Monoclinic Ag2NiSn from first principles

The starting structure is that of Ag3Sn (Pmmn), with 1/3 of the Ag replaced by Ni in one ordered arrangement.

How was it computed?
The geometry is from PBEsol (420 eV cutoff) under symmetry constraints. Values from the machine-learned potential PET-OMat-S and r2SCAN follow a separate relaxation.

Computing times, on virtual CPUs of a shared Intel Xeon (Granite Rapids) server
Method | k-points | One run
PBEsol | 7×8×7 | 3.7 min on 2 CPUs
r2SCAN | 7×8×7 | 2.2 min on 2 CPUs
PET-OMat-S | n/a | under 1 s on 1 CPU
One run is the wall time to compute the 8-atom cell from scratch, at fixed geometry with those k-points, plus any analysis of its bands, orbitals and charges, which differs between methods.

The density of states is a broadened average over interpolated bands, and can be 20% or more from the value at the Fermi level itself. PBEsol: This metal's shear constants change too much with the k-mesh or smearing to give. The properties listed below are for a state with no moment on Ni.

Where are the atoms?
The crystal is monoclinic (Pm). Its primitive cell in fractional coordinates:
a, b, c = 5.194, 4.446, 5.652 Å; α, β, γ = 90°, 90.3°, 90°
Ni 0.3672 0.5 0.9902
Ni 0.7977 0.5 0.2613
Ag 0.693 0 0.5258
Ag 0.1909 0 0.7308
Ag 0.8724 0.5 0.7892
Ag 0.1184 0 0.2169
Sn 0.6303 0 0.0294
Sn 0.3301 0.5 0.4563

What is known of its stability?
At 0 K, PET-OMat-S finds it unstable, with imaginary vibration in a supercell of 64 atoms (down to 32i cm⁻¹).

What does the calculation predict?
Property | PBEsol | PET-OMat-S | r2SCAN
Formation energy (eV/atom) | 0.014 | 0.039 | 0.102
Volume per atom (Å³) | 16.31 | 17.28 | 16.85
Bulk modulus (GPa) | n/a | 83 | n/a
Density of states at E_F (states/eV per atom) | 0.44 | n/a | 0.42
Highest phonon at Γ (cm⁻¹) | 201 | 191 | n/a

It has no band gap in PBEsol.